Trigonal AgSbTeSe from first principles

AgSbTeSe was built from AuBiSSe (R3m; itself made from PbS by substitution) by replacing S by Te, then replacing Bi by Sb, then replacing Au by Ag.

r2SCAN: meta-GGA DFT (VASP), gave the structure
PBEsol: plane-wave DFT (Quantum ESPRESSO), relaxed for itself
PET-OMAD-S: machine-learned potential, relaxed for itself
LDA: plane-wave DFT (GPAW), at the r2SCAN geometry

Computing times, on virtual CPUs of a shared server
Method | k-points | One run
r2SCAN (VASP) | 10×10×10 | not given
r2SCAN (GPAW) | 10×10×10 | 13 min on 8 CPUs
PBEsol (Quantum ESPRESSO) | 10×10×10 | not given
LDA (GPAW) | 10×10×10 | 9.6 min on 4 CPUs
LAK (VASP) | 10×10×10 | not given
PET-OMAD-S | n/a | under 1 s on 1 CPU
One run is the wall time to compute the 4-atom cell from scratch, at fixed geometry with those k-points, plus any analysis of its bands, orbitals and charges, which differs between methods.

A machine-learned potential finds that this structure, once disturbed, distorts and gains at least 7 meV per atom. The density of states is a broadened average over interpolated bands, and can be 20% or more from the value at the Fermi level itself. The orbitals' densities at the program's own Fermi level add up to more than the r2SCAN density of states. Two such values in three are over 10% too low, and some by half. The Fermi velocity is from interpolated bands, which at times puts it 10 to 20% too low.

{"space_group": "R3m (No. 160, hexagonal axes)", "abc_angstrom": [4.225, 4.225, 20.19], "angles": [90, 90, 120], "sites": [["Te", "3a", 0, 0, 0.2476], ["Se", "3a", 0, 0, 0.7527], ["Ag", "3a", 0, 0, 0.4941], ["Sb", "3a", 0, 0, 0.0056]]}

Property | r2SCAN | PBEsol | PET-OMAD-S | LDA
Formation energy (eV/atom) | −0.151 | −0.122 | −0.126 | n/a
Volume per atom (Å³) | 26.01 | 24.80 | 24.76 | n/a
Bulk modulus (GPa) | n/a | n/a | 61 | n/a
Density of states at E_F (states/eV per atom) | 0.08 | 0.18 | n/a | 0.16
Mean Fermi velocity (10⁵ m/s) | n/a | 5.9 | n/a | 5.3

It has no band gap in r2SCAN.

At 0 K, PET-OMAD-S finds no imaginary vibration in a supercell of 16 atoms.